Ti4MnCr (Cmmm)

This crystal was derived from Ti2Cr (I4/mmm) by making a 1 + 1 superlattice of Cr and Mn (110) planes.

The geometry is from r2SCAN (VASP, 500 eV cutoff) under symmetry constraints. Values from PBEsol (VASP), the machine-learned potential PET-OMat-S and TPSS (VASP) follow a separate relaxation.

Computing times, on virtual CPUs of a shared Intel Xeon server
Method | k-points | One run
r2SCAN (VASP) | 9×10×10 | not given
r2SCAN (GPAW) | 9×10×10 | 6.3 min on 8 CPUs
PBEsol (VASP) | 9×10×10 | not given
v2-sregTM (VASP) | 9×10×10 | not given
TPSS (VASP) | 9×10×10 | not given
PET-OMat-S | n/a | under 1 s on 1 CPU
One run is the wall time to compute the 6-atom cell from scratch, at fixed geometry with those k-points, plus any analysis of its bands, orbitals and charges, which differs between methods.

The properties listed below are for a state with no moment on Cr or Mn. The formation energy's elemental references include antiferromagnetic fcc Mn. The density of states is a broadened average over interpolated bands, and can be 20% or more from the value at the Fermi level itself.

The crystal is orthorhombic (Cmmm). Its primitive cell in POSCAR format:
Ti4MnCr
1.0
0 0 4.3565
4.2725 0 0
-2.1362 4.7834 0
Ti Mn Cr
4 1 1
Direct
0 0.3549 0.7099
0.5 0.8536 0.7072
0 0.6451 0.2901
0.5 0.1464 0.2928
0 0 0
0.5 0.5 0

Property | Method and value
Formation energy (eV/atom) | r2SCAN gives 0.064, PBEsol gives −0.063, PET-OMat-S gives −0.081, TPSS gives −0.054
Volume per atom (Å³) | r2SCAN gives 14.84, PBEsol gives 14.27, PET-OMat-S gives 14.89, TPSS gives 14.48
Bulk modulus (GPa) | PET-OMat-S gives 126
Density of states within 0.4 eV of E_F (states/eV per atom) | r2SCAN gives 1.39, PBEsol gives 1.52, TPSS gives 1.50

It has no band gap in r2SCAN, and the states at the Fermi level are mainly Ti d and Cr d.

At 0 K, PET-OMat-S finds no imaginary vibration in a supercell of 48 atoms. In r2SCAN it is unstable against its elements.